Relaxed structures: TaNbRu4Rh2

In TaNbRu4Rh2, one Ru atom in 16 (site 4 of 4) was replaced by Ir or Au. All runs used one cell of 32 atoms, in which the atoms and the lattice relaxed.

TaNbRu4Rh2 (Pmm2), relaxed in HSE06:
{"group": "Pmm2", "cell": {"a": 3.854, "b": 3.869, "c": 7.646}, "sites": [["Nb", "1b", 0, 0.5, 0.4977], ["Rh", "1c", 0.5, 0, 0.9991], ["Rh", "1d", 0.5, 0.5, 0.7514], ["Ru", "1a", 0, 0, 0.2509], ["Ru", "1a", 0, 0, 0.7458], ["Ru", "1c", 0.5, 0, 0.5028], ["Ru", "1d", 0.5, 0.5, 0.2507], ["Ta", "1b", 0, 0.5, 0.0016]]}

Ir substituting for Ru (site 4 of 4) in TaNbRu4Rh2 (Pmm2), 1 in 16, relaxed in r2SCAN:
{"group": "Fmm2", "cell": {"a": 7.76, "b": 15.509, "c": 15.41}, "sites": [["Ir", "4a", 0, 0, 0.3755], ["Nb", "8b", 0.25, 0.25, 0.0005], ["Nb", "8d", 0.2488, 0, 0.0013], ["Rh", "8c", 0, 0.1249, 0.7504], ["Rh", "8c", 0, 0.1254, 0.2503], ["Rh", "16e", 0.2497, 0.1251, 0.3744], ["Ru", "4a", 0, 0, 0.1248], ["Ru", "4a", 0, 0, 0.6246], ["Ru", "4a", 0, 0, 0.8763], ["Ru", "8c", 0, 0.125, 0.9996], ["Ru", "8c", 0, 0.1256, 0.4997], ["Ru", "8c", 0, 0.2492, 0.8763], ["Ru", "8c", 0, 0.2498, 0.1248], ["Ru", "16e", 0.2497, 0.125, 0.6248], ["Ta", "8b", 0.25, 0.25, 0.2495], ["Ta", "8d", 0.2492, 0, 0.7488]]}

Ir substituting for Ru (site 4 of 4) in TaNbRu4Rh2 (Pmm2), 1 in 16, relaxed in PBEsol:
{"group": "Fmm2", "cell": {"a": 7.719, "b": 15.429, "c": 15.346}, "sites": [["Ir", "4a", 0, 0, 0.3756], ["Nb", "8b", 0.25, 0.25, 0.0004], ["Nb", "8d", 0.2488, 0, 0.0012], ["Rh", "8c", 0, 0.1249, 0.7503], ["Rh", "8c", 0, 0.1254, 0.2502], ["Rh", "16e", 0.2498, 0.1252, 0.3746], ["Ru", "4a", 0, 0, 0.1247], ["Ru", "4a", 0, 0, 0.6244], ["Ru", "4a", 0, 0, 0.8762], ["Ru", "8c", 0, 0.125, 0.9998], ["Ru", "8c", 0, 0.1255, 0.4999], ["Ru", "8c", 0, 0.2493, 0.8762], ["Ru", "8c", 0, 0.2498, 0.1246], ["Ru", "16e", 0.2498, 0.125, 0.6246], ["Ta", "8b", 0.25, 0.25, 0.2496], ["Ta", "8d", 0.2491, 0, 0.7489]]}

Ir substituting for Ru (site 4 of 4) in TaNbRu4Rh2 (Pmm2), 1 in 16, relaxed in HSE06:
{"group": "Fmm2", "cell": {"a": 7.731, "b": 15.422, "c": 15.315}, "sites": [["Ir", "4a", 0, 0, 0.3759], ["Nb", "8b", 0.25, 0.25, 0.0008], ["Nb", "8d", 0.2488, 0, 0.002], ["Rh", "8c", 0, 0.1249, 0.7504], ["Rh", "8c", 0, 0.1254, 0.2503], ["Rh", "16e", 0.2497, 0.1249, 0.3743], ["Ru", "4a", 0, 0, 0.1248], ["Ru", "4a", 0, 0, 0.6246], ["Ru", "4a", 0, 0, 0.8772], ["Ru", "8c", 0, 0.1253, 0.9986], ["Ru", "8c", 0, 0.126, 0.499], ["Ru", "8c", 0, 0.2491, 0.8772], ["Ru", "8c", 0, 0.2498, 0.1246], ["Ru", "16e", 0.2496, 0.125, 0.6246], ["Ta", "8b", 0.25, 0.25, 0.2493], ["Ta", "8d", 0.2492, 0, 0.7485]]}

Au substituting for Ru (site 4 of 4) in TaNbRu4Rh2 (Pmm2), 1 in 16, relaxed in r2SCAN:
{"group": "Fmm2", "cell": {"a": 7.792, "b": 15.472, "c": 15.47}, "sites": [["Au", "4a", 0, 0, 0.3752], ["Nb", "8b", 0.25, 0.25, 0.0001], ["Nb", "8d", 0.2417, 0, 0.0041], ["Rh", "8c", 0, 0.1248, 0.75], ["Rh", "8c", 0, 0.1262, 0.2497], ["Rh", "16e", 0.2484, 0.1259, 0.8745], ["Ru", "4a", 0, 0, 0.1254], ["Ru", "4a", 0, 0, 0.6239], ["Ru", "4a", 0, 0, 0.8761], ["Ru", "8c", 0, 0.125, 0.9995], ["Ru", "8c", 0, 0.1278, 0.5012], ["Ru", "8c", 0, 0.2497, 0.8762], ["Ru", "8c", 0, 0.2497, 0.1247], ["Ru", "16e", 0.2499, 0.1252, 0.1249], ["Ta", "8b", 0.25, 0.25, 0.2497], ["Ta", "8d", 0.2428, 0, 0.7457]]}

Au substituting for Ru (site 4 of 4) in TaNbRu4Rh2 (Pmm2), 1 in 16, relaxed in PBEsol:
{"group": "Fmm2", "cell": {"a": 7.749, "b": 15.398, "c": 15.396}, "sites": [["Au", "4a", 0, 0, 0.3753], ["Nb", "8b", 0.25, 0.25, 0.0001], ["Nb", "8d", 0.2422, 0, 0.0037], ["Rh", "8c", 0, 0.1248, 0.75], ["Rh", "8c", 0, 0.1261, 0.2496], ["Rh", "16e", 0.2484, 0.126, 0.8748], ["Ru", "4a", 0, 0, 0.1252], ["Ru", "4a", 0, 0, 0.6238], ["Ru", "4a", 0, 0, 0.8761], ["Ru", "8c", 0, 0.1249, 0.9997], ["Ru", "8c", 0, 0.1275, 0.5013], ["Ru", "8c", 0, 0.2497, 0.1245], ["Ru", "8c", 0, 0.2498, 0.8762], ["Ru", "16e", 0.2499, 0.1251, 0.1247], ["Ta", "8b", 0.25, 0.25, 0.2497], ["Ta", "8d", 0.2432, 0, 0.7461]]}

Au substituting for Ru (site 4 of 4) in TaNbRu4Rh2 (Pmm2), 1 in 16, relaxed in HSE06:
{"group": "Fmm2", "cell": {"a": 7.765, "b": 15.378, "c": 15.386}, "sites": [["Au", "4a", 0, 0, 0.6245], ["Nb", "8b", 0.25, 0.25, 0.4998], ["Nb", "8d", 0.2408, 0, 0.9951], ["Rh", "8c", 0, 0.1248, 0.25], ["Rh", "8c", 0, 0.1263, 0.7502], ["Rh", "16e", 0.2487, 0.1254, 0.1256], ["Ru", "4a", 0, 0, 0.123], ["Ru", "4a", 0, 0, 0.3762], ["Ru", "4a", 0, 0, 0.8748], ["Ru", "8c", 0, 0.1253, 0.0012], ["Ru", "8c", 0, 0.1283, 0.4992], ["Ru", "8c", 0, 0.2495, 0.1228], ["Ru", "8c", 0, 0.2497, 0.8757], ["Ru", "16e", 0.2499, 0.1253, 0.8752], ["Ta", "8b", 0.25, 0.25, 0.2504], ["Ta", "8d", 0.2423, 0, 0.2548]]}
